Relaxed structures: NbMoSi

The amount of Mn in NbMoSi was varied, by putting it in place of one Mo atom in cells of 27 and 18 atoms. In each cell the atoms and the lattice relaxed.

NbMoSi (P-62m), relaxed in HSE06:
{"group": "P-62m", "cell": {"a": 6.89, "c": 3.319}, "sites": [["Mo", "3g", 0, 0.7411, 0.5], ["Nb", "3f", 0, 0.4032, 0], ["Si", "1a", 0, 0, 0], ["Si", "2d", "1/3", "2/3", 0.5]]}

NbMoSi (P-62m), relaxed in HISS:
{"group": "P-62m", "cell": {"a": 6.868, "c": 3.311}, "sites": [["Mo", "3g", 0, 0.741, 0.5], ["Nb", "3f", 0, 0.4034, 0], ["Si", "1a", 0, 0, 0], ["Si", "2d", "1/3", "2/3", 0.5]]}

Mn substituting for Mo in NbMoSi (P-62m), 11.1% Mn, relaxed in r2SCAN:
27
Lattice="6.8619 0 3.3328 -3.4306 5.9708 3.3322 -3.4306 -5.9708 3.3322" pbc="T T T"
Nb -1.36 -2.42 3.335
Si 0.008 0 3.34
Nb 2.783 0 3.333
Nb -1.36 2.42 3.335
Mo -2.533 -4.445 4.985
Si 0.049 -4.031 4.991
Si -3.426 -1.996 4.99
Si 3.436 -1.986 5.011
Mo 0.881 -1.543 5.016
Mo -1.786 0 4.984
Mo 5.086 0 5.016
Mo 0.881 1.543 5.016
Si -3.426 1.996 4.99
Si 3.436 1.986 5.011
Si 0.049 4.031 4.991
Mo -2.533 4.445 4.985
Nb 2.051 -3.563 6.664
Nb -1.366 -2.432 6.658
Nb -4.099 0 6.657
Si -0.082 0 6.704
Nb 2.737 0 6.669
Nb -1.366 2.432 6.658
Nb 2.051 3.563 6.664
Mo 0.868 -1.536 8.331
Mn -1.768 0 8.335
Mo 0.868 1.536 8.331
Si -0.07 0 9.956

Mn substituting for Mo in NbMoSi (P-62m), 11.1% Mn, relaxed in PBEsol:
27
Lattice="6.8311 0 3.3072 -3.4152 5.9471 3.3065 -3.4152 -5.9471 3.3065" pbc="T T T"
Nb -1.351 -2.409 3.31
Si 0.007 0 3.313
Nb 2.763 0 3.308
Nb -1.351 2.409 3.31
Mo -2.52 -4.428 4.945
Mo -1.781 0 4.944
Mo -2.52 4.428 4.945
Si 0.054 -4.018 4.951
Si -3.409 -1.987 4.954
Si 3.421 -1.977 4.973
Mo 0.876 -1.537 4.979
Mo 5.06 0 4.978
Mo 0.876 1.537 4.979
Si -3.409 1.987 4.954
Si 3.421 1.977 4.973
Si 0.054 4.018 4.951
Nb 2.046 -3.548 6.615
Nb -1.353 -2.424 6.605
Nb -4.091 0 6.605
Nb 2.719 0 6.618
Nb -1.353 2.424 6.605
Nb 2.046 3.548 6.615
Si -0.086 0 6.654
Mo 0.865 -1.532 8.266
Mn -1.765 0 8.27
Mo 0.865 1.532 8.266
Si -0.075 0 9.879

Mn substituting for Mo in NbMoSi (P-62m), 11.1% Mn, relaxed in HSE06:
27
Lattice="6.8455 0 3.3103 -3.4225 5.9448 3.3097 -3.4225 -5.9448 3.3097" pbc="T T T"
Nb -1.358 -2.402 3.311
Si 0.011 0 3.317
Nb 2.779 0 3.313
Nb -1.358 2.402 3.311
Mo -2.526 -4.421 4.952
Si 0.034 -4.001 4.961
Si -3.418 -1.989 4.951
Si 3.428 -1.978 4.98
Mo 0.887 -1.538 4.981
Mo -1.78 0 4.953
Mo 5.076 0 4.979
Mo 0.887 1.538 4.981
Si -3.418 1.989 4.951
Si 3.428 1.978 4.98
Si 0.034 4.001 4.961
Mo -2.526 4.421 4.952
Nb 2.044 -3.556 6.616
Nb -1.37 -2.411 6.618
Nb -4.085 0 6.612
Nb 2.728 0 6.623
Nb -1.37 2.411 6.618
Nb 2.044 3.556 6.616
Si -0.076 0 6.661
Mo 0.871 -1.534 8.274
Mn -1.761 0 8.277
Mo 0.871 1.534 8.274
Si -0.065 0 9.886

Mn substituting for Mo in NbMoSi (P-62m), 11.1% Mn, relaxed in HISS:
27
Lattice="6.8329 0 3.3002 -3.4161 5.9262 3.2996 -3.4161 -5.9262 3.2996" pbc="T T T"
Nb -1.36 -2.389 3.299
Si 0.013 0 3.305
Nb 2.773 0 3.304
Nb -1.36 2.389 3.299
Mo -2.521 -4.403 4.939
Si -3.412 -1.983 4.932
Mo -1.773 0 4.938
Si -3.412 1.983 4.932
Mo -2.521 4.403 4.939
Si 0.02 -3.974 4.951
Si 3.421 -1.972 4.965
Mo 0.89 -1.533 4.964
Mo 5.07 0 4.959
Mo 0.89 1.533 4.964
Si 3.421 1.972 4.965
Si 0.02 3.974 4.951
Nb 2.041 -3.55 6.594
Nb -1.377 -2.393 6.601
Nb -4.071 0 6.591
Si -0.07 0 6.642
Nb 2.722 0 6.602
Nb -1.377 2.393 6.601
Nb 2.041 3.55 6.594
Mo 0.874 -1.534 8.248
Mo 0.874 1.534 8.248
Mn -1.755 0 8.256
Si -0.053 0 9.856

Mn substituting for Mo in NbMoSi (P-62m), 16.7% Mn, relaxed in r2SCAN:
{"group": "Amm2", "cell": {"a": 6.66, "b": 11.916, "c": 6.836}, "sites": [["Mn", "2a", 0, 0, 0.7427], ["Mo", "2b", 0.5, 0, 0.7394], ["Mo", "4d", 0, 0.1291, 0.1278], ["Mo", "4e", 0.5, 0.1271, 0.1287], ["Nb", "4c", 0.2511, 0, 0.4016], ["Nb", "8f", 0.2487, 0.2031, 0.8014], ["Si", "4c", 0.2432, 0, 0.9895], ["Si", "4d", 0, 0.1621, 0.5072], ["Si", "4e", 0.5, 0.1671, 0.5013]]}

Mn substituting for Mo in NbMoSi (P-62m), 16.7% Mn, relaxed in PBEsol:
{"group": "Amm2", "cell": {"a": 6.605, "b": 11.872, "c": 6.808}, "sites": [["Mn", "2a", 0, 0, 0.742], ["Mo", "2b", 0.5, 0, 0.7387], ["Mo", "4d", 0, 0.1293, 0.1282], ["Mo", "4e", 0.5, 0.1271, 0.1285], ["Nb", "4c", 0.2512, 0, 0.4001], ["Nb", "8f", 0.2488, 0.2033, 0.8023], ["Si", "4c", 0.2431, 0, 0.9887], ["Si", "4d", 0, 0.1618, 0.5079], ["Si", "4e", 0.5, 0.1669, 0.5017]]}

Mn substituting for Mo in NbMoSi (P-62m), 16.7% Mn, relaxed in HSE06:
{"group": "Amm2", "cell": {"a": 6.611, "b": 11.867, "c": 6.823}, "sites": [["Mn", "2b", 0.5, 0, 0.257], ["Mo", "2a", 0, 0, 0.2601], ["Mo", "4d", 0, 0.1274, 0.8702], ["Mo", "4e", 0.5, 0.1295, 0.8716], ["Nb", "4c", 0.2486, 0, 0.5983], ["Nb", "8f", 0.2515, 0.2022, 0.1992], ["Si", "4c", 0.257, 0, 0.0099], ["Si", "4d", 0, 0.1673, 0.4989], ["Si", "4e", 0.5, 0.1629, 0.4942]]}

Mn substituting for Mo in NbMoSi (P-62m), 16.7% Mn, relaxed in HISS:
{"group": "Amm2", "cell": {"a": 6.591, "b": 11.827, "c": 6.813}, "sites": [["Mn", "2a", 0, 0, 0.7435], ["Mo", "2b", 0.5, 0, 0.7409], ["Mo", "4d", 0, 0.1299, 0.1289], ["Mo", "4e", 0.5, 0.1277, 0.1307], ["Nb", "4c", 0.2514, 0, 0.402], ["Nb", "8f", 0.2485, 0.2013, 0.7999], ["Si", "4c", 0.2429, 0, 0.9915], ["Si", "4d", 0, 0.1639, 0.504], ["Si", "4e", 0.5, 0.1674, 0.5008]]}
